Relaxed structures: YZr3N4

One point defect at a time was put into YZr3N4: N vacancy (next to 6 Zr); Y vacancy; C interstitial. The perfect cell has 32 atoms. Its lattice was held, and the atoms relaxed.

YZr3N4 (Pm-3m), relaxed in r2SCAN:
{"group": "Pm-3m", "cell": {"a": 4.653}, "sites": [["N", "1b", 0.5, 0.5, 0.5], ["N", "3d", 0, 0, 0.5], ["Y", "1a", 0, 0, 0], ["Zr", "3c", 0, 0.5, 0.5]]}

A neutral N vacancy (next to 6 Zr) in YZr3N4 (Pm-3m), 32-atom cell, relaxed in r2SCAN:
{"group": "Im-3m", "cell": {"a": 9.306}, "sites": [["N", "6b", 0, 0, 0.5], ["N", "24h", 0, 0.2504, 0.2504], ["Y", "8c", 0.25, 0.25, 0.25], ["Zr", "12d", 0, 0.25, 0.5], ["Zr", "12e", 0, 0, 0.2585]]}

A neutral N vacancy (next to 6 Zr) in YZr3N4 (Pm-3m), 32-atom cell, relaxed in PBEsol:
{"group": "Im-3m", "cell": {"a": 9.235}, "sites": [["N", "6b", 0, 0, 0.5], ["N", "24h", 0, 0.2496, 0.2496], ["Y", "8c", 0.25, 0.25, 0.25], ["Zr", "12d", 0, 0.25, 0.5], ["Zr", "12e", 0, 0, 0.2601]]}

A neutral Y vacancy in YZr3N4 (Pm-3m), 32-atom cell, relaxed in r2SCAN:
{"group": "Im-3m", "cell": {"a": 9.306}, "sites": [["N", "8c", 0.25, 0.25, 0.25], ["N", "12d", 0, 0.25, 0.5], ["N", "12e", 0, 0, 0.2525], ["Y", "6b", 0, 0, 0.5], ["Zr", "24h", 0, 0.2434, 0.2434]]}

A neutral Y vacancy in YZr3N4 (Pm-3m), 32-atom cell, relaxed in PBEsol:
{"group": "Im-3m", "cell": {"a": 9.235}, "sites": [["N", "8c", 0.25, 0.25, 0.25], ["N", "12d", 0, 0.25, 0.5], ["N", "12e", 0, 0, 0.2515], ["Y", "6b", 0, 0, 0.5], ["Zr", "24h", 0, 0.2442, 0.2442]]}

A neutral C interstitial in YZr3N4 (Pm-3m), 32-atom cell, relaxed in r2SCAN:
{"group": "Fmm2", "cell": {"a": 9.306, "b": 13.161, "c": 13.161}, "sites": [["C", "4a", 0, 0, 0.7223], ["N", "4a", 0, 0, 0.0144], ["N", "4a", 0, 0, 0.2468], ["N", "4a", 0, 0, 0.4961], ["N", "4a", 0, 0, 0.8252], ["N", "8c", 0, 0.2462, 0.2467], ["N", "8c", 0, 0.2475, 0.0003], ["N", "16e", 0.246, 0.1241, 0.1221], ["N", "16e", 0.2492, 0.1275, 0.3737], ["Y", "8b", 0.25, 0.25, 0.4991], ["Y", "8d", 0.2446, 0, 0.7511], ["Zr", "8b", 0.25, 0.25, 0.2478], ["Zr", "8c", 0, 0.1199, 0.3742], ["Zr", "8c", 0, 0.1234, 0.6133], ["Zr", "8c", 0, 0.1251, 0.1267], ["Zr", "8c", 0, 0.1436, 0.8723], ["Zr", "8d", 0.2452, 0, 0.9995]]}

A neutral C interstitial in YZr3N4 (Pm-3m), 32-atom cell, relaxed in PBEsol:
{"group": "Fmm2", "cell": {"a": 9.235, "b": 13.06, "c": 13.06}, "sites": [["C", "4a", 0, 0, 0.7231], ["N", "4a", 0, 0, 0.013], ["N", "4a", 0, 0, 0.2467], ["N", "4a", 0, 0, 0.496], ["N", "4a", 0, 0, 0.8256], ["N", "8c", 0, 0.2461, 0.2465], ["N", "8c", 0, 0.2483, 0.0005], ["N", "16e", 0.2465, 0.124, 0.1221], ["N", "16e", 0.2493, 0.1273, 0.3738], ["Y", "8b", 0.25, 0.25, 0.4992], ["Y", "8d", 0.2453, 0, 0.7511], ["Zr", "8b", 0.25, 0.25, 0.2476], ["Zr", "8c", 0, 0.1206, 0.3739], ["Zr", "8c", 0, 0.1243, 0.6137], ["Zr", "8c", 0, 0.1252, 0.1263], ["Zr", "8c", 0, 0.1442, 0.873], ["Zr", "8d", 0.245, 0, 0.9995]]}
